Relaxed structures: C12H4I4O2S4

Hydrostatic pressure was applied to C12H4I4O2S4. The atoms and the lattice relaxed at each pressure.

C12H4I4O2S4 (P-1), relaxed in r2SCAN+rVV10 (our DFT code):
{"group": "P-1", "cell": {"a": 6.864, "b": 7.45, "c": 9.74, "alpha": 110.72, "beta": 107.98, "gamma": 95.35}, "sites": [["C", "2i", 0.0659, 0.1981, 0.2443], ["C", "2i", 0.1719, 0.2158, 0.1531], ["C", "2i", 0.3086, 0.8689, 0.3873], ["C", "2i", 0.3375, 0.9442, 0.5549], ["C", "2i", 0.4166, 0.4342, 0.4339], ["C", "2i", 0.4636, 0.9152, 0.3372], ["H", "2i", 0.0922, 0.887, 0.7949], ["H", "2i", 0.111, 0.1492, 0.0255], ["I", "2i", 0.0119, 0.6921, 0.2356], ["I", "2i", 0.4347, 0.8034, 0.0995], ["O", "2i", 0.2053, 0.8885, 0.6024], ["S", "2i", 0.1897, 0.3292, 0.4453], ["S", "2i", 0.4199, 0.3676, 0.2455]]}

C12H4I4O2S4 (P-1), at 2 GPa, relaxed in r2SCAN+rVV10 (our DFT code):
{"group": "P-1", "cell": {"a": 6.645, "b": 7.125, "c": 9.508, "alpha": 110.67, "beta": 108.36, "gamma": 93.89}, "sites": [["C", "2i", 0.0607, 0.1941, 0.2363], ["C", "2i", 0.1737, 0.2104, 0.1452], ["C", "2i", 0.3053, 0.8648, 0.3872], ["C", "2i", 0.336, 0.9434, 0.5579], ["C", "2i", 0.4158, 0.4325, 0.4318], ["C", "2i", 0.463, 0.9112, 0.3343], ["H", "2i", 0.1027, 0.8898, 0.8055], ["H", "2i", 0.114, 0.1435, 0.015], ["I", "2i", 0.0014, 0.688, 0.2335], ["I", "2i", 0.4306, 0.792, 0.0911], ["O", "2i", 0.2031, 0.8854, 0.6087], ["S", "2i", 0.182, 0.3279, 0.4415], ["S", "2i", 0.4272, 0.3638, 0.242]]}

C12H4I4O2S4 (P-1), at 2 GPa, relaxed in rVV10 (our DFT code):
{"group": "P-1", "cell": {"a": 6.677, "b": 7.172, "c": 9.537, "alpha": 110.8, "beta": 108.09, "gamma": 94.07}, "sites": [["C", "2i", 0.0599, 0.1953, 0.2339], ["C", "2i", 0.174, 0.2121, 0.1432], ["C", "2i", 0.3043, 0.8653, 0.3878], ["C", "2i", 0.3369, 0.9444, 0.5593], ["C", "2i", 0.4159, 0.4332, 0.4316], ["C", "2i", 0.4617, 0.9104, 0.3338], ["H", "2i", 0.1039, 0.8881, 0.8084], ["H", "2i", 0.115, 0.1466, 0.0128], ["I", "2i", 0.0036, 0.3113, 0.7666], ["I", "2i", 0.4275, 0.7887, 0.0875], ["O", "2i", 0.2044, 0.8867, 0.612], ["S", "2i", 0.1797, 0.3283, 0.4405], ["S", "2i", 0.4288, 0.3653, 0.2409]]}

C12H4I4O2S4 (P-1), at 4 GPa, relaxed in r2SCAN+rVV10 (our DFT code):
{"group": "P-1", "cell": {"a": 6.524, "b": 6.921, "c": 9.376, "alpha": 110.63, "beta": 108.53, "gamma": 92.99}, "sites": [["C", "2i", 0.0579, 0.1922, 0.2329], ["C", "2i", 0.1746, 0.2077, 0.1415], ["C", "2i", 0.3039, 0.8624, 0.3871], ["C", "2i", 0.3352, 0.9427, 0.5594], ["C", "2i", 0.4153, 0.4316, 0.4308], ["C", "2i", 0.4631, 0.9091, 0.3327], ["H", "2i", 0.1085, 0.8903, 0.8101], ["H", "2i", 0.1149, 0.1411, 0.0099], ["I", "2i", 0.0043, 0.313, 0.7675], ["I", "2i", 0.4291, 0.7849, 0.0867], ["O", "2i", 0.2019, 0.8828, 0.6119], ["S", "2i", 0.1781, 0.3275, 0.4403], ["S", "2i", 0.4309, 0.3618, 0.2403]]}

C12H4I4O2S4 (P-1), at 4 GPa, relaxed in rVV10 (our DFT code):
{"group": "P-1", "cell": {"a": 6.558, "b": 6.972, "c": 9.414, "alpha": 110.68, "beta": 108.36, "gamma": 93.17}, "sites": [["C", "2i", 0.0573, 0.1933, 0.2308], ["C", "2i", 0.1748, 0.2091, 0.1399], ["C", "2i", 0.3029, 0.8629, 0.3878], ["C", "2i", 0.3362, 0.9436, 0.5606], ["C", "2i", 0.4154, 0.4323, 0.4307], ["C", "2i", 0.4617, 0.9085, 0.3325], ["H", "2i", 0.1094, 0.8889, 0.8127], ["H", "2i", 0.1159, 0.1437, 0.0083], ["I", "2i", 0.0088, 0.3127, 0.7675], ["I", "2i", 0.4257, 0.7826, 0.0837], ["O", "2i", 0.2035, 0.884, 0.615], ["S", "2i", 0.1761, 0.3278, 0.4395], ["S", "2i", 0.4325, 0.3632, 0.2394]]}

C12H4I4O2S4 (P-1), at 8 GPa, relaxed in r2SCAN+rVV10 (our DFT code):
{"group": "P-1", "cell": {"a": 6.356, "b": 6.67, "c": 9.196, "alpha": 110.37, "beta": 108.83, "gamma": 92.02}, "sites": [["C", "2i", 0.0541, 0.1891, 0.2285], ["C", "2i", 0.1752, 0.2049, 0.1368], ["C", "2i", 0.3013, 0.8593, 0.3864], ["C", "2i", 0.3334, 0.9412, 0.5604], ["C", "2i", 0.4145, 0.4305, 0.4294], ["C", "2i", 0.4635, 0.9073, 0.331], ["H", "2i", 0.1149, 0.1392, 0.0034], ["H", "2i", 0.1165, 0.8925, 0.8162], ["I", "2i", 0.0123, 0.316, 0.7703], ["I", "2i", 0.4263, 0.7814, 0.0817], ["O", "2i", 0.1988, 0.8784, 0.6149], ["S", "2i", 0.1731, 0.3261, 0.4389], ["S", "2i", 0.4354, 0.3617, 0.2381]]}

C12H4I4O2S4 (P-1), at 8 GPa, relaxed in rVV10 (our DFT code):
{"group": "P-1", "cell": {"a": 6.398, "b": 6.716, "c": 9.238, "alpha": 110.39, "beta": 108.67, "gamma": 92.17}, "sites": [["C", "2i", 0.0542, 0.1902, 0.2271], ["C", "2i", 0.1759, 0.206, 0.1358], ["C", "2i", 0.3006, 0.8598, 0.3872], ["C", "2i", 0.3345, 0.9422, 0.5615], ["C", "2i", 0.4147, 0.4312, 0.4294], ["C", "2i", 0.4622, 0.9067, 0.3309], ["H", "2i", 0.1163, 0.8912, 0.8181], ["H", "2i", 0.1165, 0.1414, 0.0024], ["I", "2i", 0.0158, 0.3158, 0.7701], ["I", "2i", 0.4235, 0.7791, 0.0793], ["O", "2i", 0.2007, 0.8797, 0.6179], ["S", "2i", 0.1715, 0.3265, 0.4384], ["S", "2i", 0.4369, 0.3628, 0.2376]]}

C12H4I4O2S4 (P-1), at 8 GPa, relaxed in optPBE-vdW (VASP):
{"group": "P-1", "cell": {"a": 6.415, "b": 6.737, "c": 9.273, "alpha": 110.32, "beta": 108.74, "gamma": 92.19}, "sites": [["C", "2i", 0.0557, 0.191, 0.2279], ["C", "2i", 0.1772, 0.2076, 0.1371], ["C", "2i", 0.301, 0.8599, 0.3871], ["C", "2i", 0.3345, 0.942, 0.561], ["C", "2i", 0.415, 0.4311, 0.4295], ["C", "2i", 0.4625, 0.9072, 0.3314], ["H", "2i", 0.1144, 0.8903, 0.8177], ["H", "2i", 0.1178, 0.1435, 0.0042], ["I", "2i", 0.0138, 0.3155, 0.7696], ["I", "2i", 0.424, 0.7806, 0.0812], ["O", "2i", 0.2002, 0.8794, 0.6167], ["S", "2i", 0.1731, 0.3262, 0.4379], ["S", "2i", 0.4371, 0.3636, 0.2389]]}
